Relaxed structures: SrFe2As2

Films of SrFe2As2 with (101) faces were cut to different thicknesses. Each has the bulk's composition, and bare surfaces. The in-plane lattice was held at the bulk's, and all atoms relaxed.

The (101) surface of SrFe2As2 (I4/mmm), 3.7 Å film, relaxed in PBEsol (VASP):
5
Lattice="6.2802 0.0001 0 -1.2289 3.7316 0 0 0 15.6268" pbc="T T F"
As 4.002 1.318 6.113
Fe 3.309 3.158 7.273
Sr 1.229 0.405 7.813
Fe 4.2 1.383 8.354
As 3.508 3.223 9.514

The (101) surface of SrFe2As2 (I4/mmm), 7.4 Å film, relaxed in PBEsol (VASP):
10
Lattice="6.2802 0.0001 0 -1.2289 3.7316 0 0 0 19.3365" pbc="T T F"
As 4.643 1.529 6.853
Sr 1.605 0.529 7.415
Fe 3.537 3.233 7.76
Fe 4.099 1.35 9.22
As -0.02 2.062 9.597
As 2.478 2.884 9.739
Fe 4.639 3.596 10.117
Fe 5.202 1.713 11.577
Sr 2.082 0.686 11.921
As 4.095 3.417 12.483

The (101) surface of SrFe2As2 (I4/mmm), 11.1 Å film, spin-polarized, relaxed in PBEsol (VASP):
15
Lattice="6.2802 0.0001 0 -1.2289 3.7316 0 0 0 23.0461" pbc="T T F"
As 4.89 1.61 6.38
Fe 3.467 3.21 7.151
Sr 1.305 0.43 7.639
Fe 4.379 1.442 8.688
As 2.629 2.934 9.23
As -0.243 1.988 10.19
Fe 4.36 3.504 10.607
Sr 2.458 0.809 11.523
Fe 5.607 1.846 12.439
As 3.929 3.362 12.856
As 1.058 2.417 13.816
Fe 0.536 0.177 14.358
Sr 3.61 1.189 15.407
Fe 0.22 2.14 15.895
As 0.026 0.008 16.666
